Eu3Mo2O9 (R-3c)

The starting structure is that of Ba3W2O9 (R-3c), with Ba replaced by Eu, and W replaced by Mo.

VASP relaxed the atoms and the lattice in PBE+U, with PBE PAW potentials (O, Mo_pv, Eu), a 520 eV cutoff, Gaussian smearing of 0.05 eV, U = 4.38 eV on Mo d, U = 6 eV on Eu f and 3×3×3 k-points along the computed cell's own vectors. The spins are collinear and spin–orbit coupling is left out, so no moment has an orbital part. An atom's moment is the part within a sphere round it, so the atoms' moments needn't add up to the cell's. In a test, a search of spin orders like the one below ended with antiparallel spins for three in four known antiferromagnets, and with parallel ones for seven in eight ferromagnets.

Computing times, on virtual CPUs of a shared server
Method | k-points | Work | Runs | Total CPU time
PBE+U (VASP) | 3×3×3 | 1 cell of 28 atoms, relaxed | 6 | 12 h
A total includes any relaxation, mostly from another method's geometry, and further runs for band edges, spin states, other properties or references, whose cells and meshes can differ.

A machine-learned potential finds that the relaxed structure, once disturbed, distorts and gains about 97 meV per atom or more. The PBE+U formation energy is against the pure elements, each relaxed by the same method but with no U on Mo. It includes the fitted corrections of Wang et al. (2021) that the Materials Project uses: −0.687 eV for each O and −3.202 eV for each Mo. In a test on known compounds, such values lay typically 0.05 eV per atom from measured enthalpies, and over 0.18 in one case of ten. It doesn't show whether the crystal is stable against other compounds.

The crystal is trigonal (R-3c). Its 28-atom cell in POSCAR format:
Eu3Mo2O9
1.0
4.9098 2.8347 4.5739
-4.9098 2.8347 4.5739
0 -5.6694 4.5739
O Mo Eu
18 4 6
Direct
0.9231 0.082 0.2574
0.2574 0.9231 0.082
0.082 0.2574 0.9231
0.418 0.5769 0.2426
0.2426 0.418 0.5769
0.5769 0.2426 0.418
0.0769 0.918 0.7426
0.7426 0.0769 0.918
0.918 0.7426 0.0769
0.582 0.4231 0.7574
0.4022 0.25 0.0978
0.25 0.0978 0.4022
0.0978 0.4022 0.25
0.5978 0.75 0.9022
0.75 0.9022 0.5978
0.9022 0.5978 0.75
0.4231 0.7574 0.582
0.7574 0.582 0.4231
0.1426 0.1426 0.1426
0.3574 0.3574 0.3574
0.8574 0.8574 0.8574
0.6426 0.6426 0.6426
0.9297 0.25 0.5703
0.25 0.5703 0.9297
0.5703 0.9297 0.25
0.0703 0.75 0.4297
0.4297 0.0703 0.75
0.75 0.4297 0.0703

Spin moments in μB, in the same order of atoms:
PBE+U: −0.02 −0.02 −0.02 −0.02 −0.02 −0.02 −0.02 −0.02 −0.02 −0.02 −0.02 −0.02 −0.02 −0.02 −0.02 −0.02 −0.02 −0.02 0.04 0.04 0.04 0.04 6.72 6.72 6.72 6.72 6.72 6.72

Property | Method and value
Net spin moment of the 28-atom cell | PBE+U gives 42.00 μB
Formation energy | PBE+U gives −2.671 eV/atom
Volume | PBE+U gives 13.64 Å³ per atom

In PBE+U the state given has parallel spins, and a gap at the computed k-points. Its spins started with sizes of 1 μB on Mo and 7 μB on Eu. The crystal was first relaxed from a start with parallel spins, and two other patterns of signs were then tried at that geometry. The first state is the one given. The nearest other had antiparallel spins that cancel, and lay 1 meV per atom of Eu above it. So small a difference leaves the true order open. The relaxation kept the symmetry of the atoms and their starting spins. Any distortions of under 0.02 Å were then averaged out.